Monoclinic Na3BrI2 from first principles

This crystal was derived from Li3BrI2 (Imm2) by replacing Li by Na, then rearranging the Br and I atoms into a pattern of space group P1.

We optimised the atoms and lattice with plane-wave PBEsol in VASP, keeping the symmetry. We then ran the hybrid HSE06 (VASP) and r2SCAN (GPAW) on the result. For comparison we relaxed it with the machine-learned potential MACE-MPA-0.

Computing times, on virtual CPUs of a shared Intel Xeon server
Method | k-points | One run
PBEsol (VASP) | 3×4×4 | not given
r2SCAN (GPAW) | 3×4×4 | 6 min on 2 CPUs
HSE06 (VASP) | 2×2×2 | not given
MACE-MPA-0 | n/a | under 1 s on 1 CPU
One run is the wall time to compute the 12-atom cell from scratch, at fixed geometry with those k-points, plus any analysis of its bands, orbitals and charges, which differs between methods.

Spin-orbit coupling is left out of the properties listed below, though the crystal holds I. The formation energy's elemental references include the Br2 molecule and the I2 molecule.

{"space_group": "Cc (No. 9)", "abc_angstrom": [8.388, 14.64, 8.345], "angles": [90, 108.73, 90], "sites": [["Na", "4a", 0.4127, 0.4149, 0.476], ["Na", "4a", 0.4416, 0.0722, 0.5028], ["Na", "4a", 0.4365, 0.2393, 0.9767], ["Br", "4a", 0.0567, 0.4199, 0.3615], ["I", "4a", 0.0578, 0.0839, 0.3612], ["I", "4a", 0.0547, 0.7443, 0.362]]}

Property | Method and value
Band gap (eV) | PBEsol gives 3.66, HSE06 gives 4.76, r2SCAN gives 4.35
Formation energy (eV/atom) | PBEsol gives −1.411, MACE-MPA-0 gives −1.445
Volume per atom (Å³) | PBEsol gives 40.43, MACE-MPA-0 gives 42.44
Bulk modulus (GPa) | MACE-MPA-0 gives 12
Harmonic-mean electron mass (m_e) | PBEsol gives 0.363

In PBEsol the gap is direct in this ordered cell; the valence edge is mainly I p; the conduction edge is mainly Na s and I s.

At 0 K, MACE-MPA-0 finds no imaginary vibration at the zone centre.